Tetragonal BaSc2Ag3 from first principles

This crystal was built from BaY2Ag3 (P4/mmm) by replacing Y by Sc.

r2SCAN: meta-GGA DFT (our DFT code), gave the structure
HSE06: hybrid DFT (our DFT code), relaxed for itself

Computing times, on virtual CPUs of a shared AMD EPYC server
Method | k-points | One run
r2SCAN (our DFT code) | 10×10×3 | 36 s on 1 CPU
mBEEF (VASP) | 10×10×3 | not given
r2SCAN+SOC (our DFT code) | 10×10×3 | 74 s on 1 CPU
HSE06 (our DFT code) | 8×8×3 | 43 s on 4 CPUs
One run is the wall time to compute the 6-atom cell from scratch, at fixed geometry with those k-points, plus any analysis of its bands, orbitals and charges, which differs between methods.

The plasma energy is the unscreened one, from the bands' slopes on the Fermi surface, which was sampled on a fine grid of its own, and not on the k-mesh. It is not the plasmon's energy, which is shifted by transitions between bands. Among metals that have been measured, Drude fits to optical data mostly come within 10% of such values for simple and noble metals. They are up to about 40% lower for transition metals and their compounds, and lower still for strongly correlated ones. The mean over directions is a root mean square, and can be far from the value in any one direction: here the values in the basal plane and along c differ by a factor of up to 1.6. The product ρλ of resistivity and mean free path follows from the Fermi surface alone, which was sampled on a fine grid of its own, and not on the k-mesh. It assumes one mean free path λ for all electrons, and gives neither ρ nor λ by itself. The smaller it is, the less resistivity a thin film's or wire's surfaces add. As a guide to real films it is rough: among metals that have been measured, fits to resistivity against thickness match it for some, and are larger for most, at times tenfold. The mean over directions is a harmonic one, and can be far from the value in any one direction: here the values in the basal plane and along c differ by a factor of up to 2.2. HSE06 tends to make a metal's bands too wide and its moments too large, so a GGA is often nearer to measurement.

{"space_group": "P4/mmm (No. 123)", "abc_angstrom": [3.576, 3.576, 11.042], "angles": [90, 90, 90], "sites": [["Sc", "2g", 0, 0, 0.3517], ["Ag", "1d", 0.5, 0.5, 0.5], ["Ag", "2h", 0.5, 0.5, 0.2244], ["Ba", "1a", 0, 0, 0]]}

Property | r2SCAN | HSE06
Formation energy (eV/atom) | −0.215 | −0.196
Volume per atom (Å³) | 23.54 | 23.82
Drude plasma energy (mean over directions), in eV | 4.06 | n/a
Resistivity times mean free path, ρλ (mean over directions), in 10⁻¹⁶ Ω m² | 15.0 | n/a

It has no band gap in r2SCAN. It has none in HSE06 either.

At 0 K, PBEsol in our DFT code finds an imaginary vibration in a supercell of 192 atoms, which may only come from too few k-points, though HSE06 finds no imaginary vibration at the zone centre.